Trigonal Ba2OsRhO6 from first principles

Ba2OsRhO6 was modelled from Sr2RuRhO6 (R-3) by replacing Ru by Os, then replacing Sr by Ba.

Method
VASP relaxed the cell in r2SCAN, with PBE PAW potentials (O, Rh_pv, Ba_sv_GW, Os), a 520 eV cutoff, Gaussian smearing of 0.1 eV. A copy was also relaxed with PBEsol (VASP).

Computing times, on virtual CPUs of a shared Intel Xeon server
Method | k-points | One run
r2SCAN (VASP) | 7×7×7 | 3.9 min on 6 CPUs
PBEsol (VASP) | 7×7×7 | 6.1 min on 2 CPUs
OFR2 (VASP) | 7×7×7 | 2.2 min on 6 CPUs
HSE06 (VASP) | 6×6×6 | 39 min on 16 CPUs
One run is the wall time to compute the 10-atom cell from scratch, at fixed geometry with those k-points, plus any analysis of its bands, orbitals and charges, which differs between methods. HSE06 (VASP) takes its exact exchange from every second k-point along each axis.

r2SCAN tends to overstate a metal's moments. r2SCAN often misses the gap of magnetic compounds like this one. Optical values are for the mean permittivity over polarisations, from direct transitions, broadened by 0.1 eV or more, and lack excitons, local fields and phonons. They have a k-mesh of their own (10×10×10), which can leave them a few per cent off. Free electrons have Gaussian fillings of 0.2 eV here, and an assumed damping of 0.1 eV. In tests on known metals, the reflectance of orange or red light was typically 5 points off, but up to 30 in coloured ones such as copper and gold. Where d or f shells are partly filled, semilocal DFT can put their empty levels several eV too low, or make an insulator a metal, and the spectrum is then far off. The spins were started parallel, and another order may lie lower.

Structure
The crystal is trigonal (R-3). Its primitive cell in JSON:
{"lattice_angstrom": [[2.8658, 1.6546, 4.6384], [-2.8658, 1.6546, 4.6384], [0.0, -3.3092, 4.6384]], "species": ["O", "O", "O", "O", "O", "O", "Ba", "Ba", "Os", "Rh"], "fractional": [[0.2562, 0.714, 0.7749], [0.7438, 0.286, 0.2251], [0.7749, 0.2562, 0.714], [0.2251, 0.7438, 0.286], [0.714, 0.7749, 0.2562], [0.286, 0.2251, 0.7438], [0.2498, 0.2498, 0.2498], [0.7502, 0.7502, 0.7502], [0.5, 0.5, 0.5], [0.0, 0.0, 0.0]]}

Stability
At 0 K, the machine-learned potential MACE-MPA-0 finds it unstable against strain.

Properties
Formation energy (eV/atom): r2SCAN gives −1.945, PBEsol gives −1.791
Spin moment per atom (μB): r2SCAN gives 0.29, PBEsol gives 0.26
Volume per atom (Å³): r2SCAN gives 13.20, PBEsol gives 12.91
Reflectance at 589 nm (%): r2SCAN gives 40.8, PBEsol gives 43.3

It has no band gap in r2SCAN, and the states at the Fermi level are mainly Rh d, Os d and O p.